Relaxed structures: WMoS3Te

Sheets with different numbers of (100) layers were taken from layered WMoS3Te, stacked as in the bulk. Indices refer to the conventional cell of the ordered crystal (Cm). Each sheet stands free in vacuum, and its atoms and in-plane lattice relaxed.

WMoS3Te (Cm), relaxed in rev-vdW-DF2 (Quantum ESPRESSO):
{"group": "Cm", "cell": {"a": 13.159, "b": 3.262, "c": 5.62, "beta": 97.47}, "sites": [["Mo", "2a", 0.4945, 0, 0.5036], ["S", "2a", 0.113, 0.5, 0.8675], ["S", "2a", 0.3744, 0, 0.7981], ["S", "2a", 0.3804, 0.5, 0.2946], ["Te", "2a", 0.1449, 0, 0.3777], ["W", "2a", 0.4948, 0.5, 0.9924]]}

A sheet of WMoS3Te (Cm), 1 layer, relaxed in r2SCAN+D3(BJ) (VASP):
6
Lattice="5.6147 0 0 0 3.2563 0 0 0 16.5203" pbc="T T F"
Te 3.744 0 6.509
S 0.933 1.628 6.928
Mo 2.783 1.628 8.446
W 0.028 0 8.453
S 3.752 0 9.935
S 0.926 1.628 10.004

A sheet of WMoS3Te (Cm), 1 layer, relaxed in rev-vdW-DF2 (Quantum ESPRESSO):
6
Lattice="5.6079 0 0 0 3.2569 0 0 0 16.5203" pbc="T T F"
Te 3.737 0 6.485
S 0.935 1.628 6.916
Mo 2.779 1.628 8.45
W 0.028 0 8.454
S 3.743 0 9.95
S 0.927 1.628 10.019

A sheet of WMoS3Te (Cm), 2 layers, relaxed in r2SCAN+D3(BJ) (VASP):
12
Lattice="5.6144 0 0 0 3.2559 0 0 0 23.039" pbc="T T F"
Te 3.736 0 6.466
S 0.928 1.628 6.881
W 0.023 0 8.405
Mo 2.774 1.628 8.401
S 3.749 0 9.885
S 0.914 1.628 9.961
Te 2.9 1.628 13.082
S 0.089 0 13.486
Mo 1.936 0 15.011
W 4.799 1.628 15.016
S 2.908 1.628 16.5
S 0.08 0 16.567

A sheet of WMoS3Te (Cm), 2 layers, relaxed in rev-vdW-DF2 (Quantum ESPRESSO):
12
Lattice="5.6122 0 0 0 3.2589 0 0 0 23.039" pbc="T T F"
Te 3.733 0 6.441
S 0.931 1.629 6.868
W 0.025 0 8.405
Mo 2.772 1.629 8.404
S 3.745 0 9.899
S 0.916 1.629 9.978
Te 2.896 1.629 13.058
S 0.091 0 13.475
Mo 1.934 0 15.016
W 4.798 1.629 15.019
S 2.903 1.629 16.515
S 0.082 0 16.584
